Computed properties of C16H11BrO (P1)

This crystal was modelled from C16H11ClO (P1) by replacing Cl by Br.

Method
The geometry is from r2SCAN+D3(BJ) (our DFT code, 500 eV cutoff). Single-point runs followed with G0W0@r2SCAN (VASP).

Computing times, on virtual CPUs of a shared AMD EPYC server
Method | k-points | One run
r2SCAN+D3(BJ) (our DFT code) | 6×3×2 | 90 s on 1 CPU
r2SCAN+D3(BJ) (VASP) | 6×3×2 | not given
r2SCAN+rVV10 (VASP) | 6×3×2 | not given
TM (VASP) | 6×3×2 | not given
HSE06+D3 (VASP) | 5×3×2 | not given
PBE0-1/3 (VASP) | 3×2×1 | not given
G0W0@r2SCAN (VASP) | 5×3×2 | not given
One run is the wall time to compute the 29-atom cell from scratch, at fixed geometry with those k-points, plus any analysis of its bands, orbitals and charges, which differs between methods. Semilocal runs correct the energies, forces and stresses of HSE06+D3 (VASP) for a coarse k-mesh, and a single run's time leaves them out.

The G0W0@r2SCAN gap is rough, as its basis and k-mesh aren't fully converged. The formation energy's elemental references include the Br2 molecule and diamond-cubic C.

Structure
The crystal is triclinic (P1). Its primitive cell in POSCAR format:
C16H11BrO
1.0
3.8581 -0.0047 0.02
-1.526 6.287 -0.033
-1.1855 -0.642 12.2167
H C O Br
11 16 1 1
Direct
0.7513 0.1707 0.0036
0.3911 0.2155 0.0688
0.1204 0.0639 0.8388
0.9182 0.2368 0.6751
0.1176 0.6228 0.6599
0.5423 0.8483 0.8077
0.1829 0.7014 0.1861
0.4158 0.6514 0.36
0.5382 0.4281 0.5102
0.9211 0.8734 0.3193
0.8004 0.0932 0.17
0.602 0.2913 0.019
0.4457 0.3592 0.9136
0.2144 0.2338 0.831
0.1019 0.3318 0.7399
0.2177 0.5517 0.731
0.4512 0.6774 0.8129
0.5639 0.5786 0.9039
0.8104 0.6734 0.0005
0.8346 0.4952 0.0725
0.0407 0.5352 0.169
0.0988 0.3922 0.2531
0.3077 0.4806 0.3506
0.3767 0.3565 0.4357
0.2355 0.138 0.4228
0.0273 0.0442 0.3278
0.9588 0.1703 0.2436
0.9668 0.8614 0.0189
0.334 0.9611 0.5357

Stability
At 0 K, rVV10 in our DFT code finds no imaginary vibration at the zone centre.

Properties
Property | r2SCAN+D3(BJ) | G0W0@r2SCAN
Band gap (eV) | 2.37 | 4.14
Formation energy (eV/atom) | −0.096 | n/a
Volume per atom (Å³) | 10.22 | n/a

In r2SCAN+D3(BJ) the gap is direct; the valence edge is mainly C p; the conduction edge is mainly C p. The machine-learned potential MACE-MPA-0+D3(BJ) has no result, as it relaxes the crystal to another structure.